Relaxed structures: PdCuIn4

In PdCuIn4, every Pd atom was replaced by Ni, Pt or Au. Each began in the structure of PdCuIn4, and the atoms and the lattice relaxed within its symmetry.

PdCuIn4 (I422), relaxed in SCAN+rVV10 (VASP):
{"group": "I422", "cell": {"a": 6.583, "c": 5.367}, "sites": [["Cu", "2b", 0, 0, 0.5], ["In", "8j", 0.1615, 0.3385, 0.75], ["Pd", "2a", 0, 0, 0]]}

NiCuIn4 (I422), relaxed in r2SCAN (our DFT code):
{"group": "I422", "cell": {"a": 6.519, "c": 5.319}, "sites": [["Cu", "2b", 0, 0, 0.5], ["In", "8j", 0.1658, 0.3342, 0.75], ["Ni", "2a", 0, 0, 0]]}

PtCuIn4 (I422), relaxed in PBEsol (our DFT code):
{"group": "I422", "cell": {"a": 6.628, "c": 5.321}, "sites": [["Cu", "2b", 0, 0, 0.5], ["In", "8j", 0.1584, 0.3416, 0.75], ["Pt", "2a", 0, 0, 0]]}

AuCuIn4 (I422), relaxed in r2SCAN (our DFT code):
{"group": "I422", "cell": {"a": 6.848, "c": 5.341}, "sites": [["Au", "2a", 0, 0, 0], ["Cu", "2b", 0, 0, 0.5], ["In", "8j", 0.1563, 0.3437, 0.75]]}

AuCuIn4 (I422), relaxed in SCAN+rVV10 (VASP):
{"group": "I422", "cell": {"a": 6.767, "c": 5.29}, "sites": [["Au", "2a", 0, 0, 0], ["Cu", "2b", 0, 0, 0.5], ["In", "8j", 0.1562, 0.3438, 0.75]]}
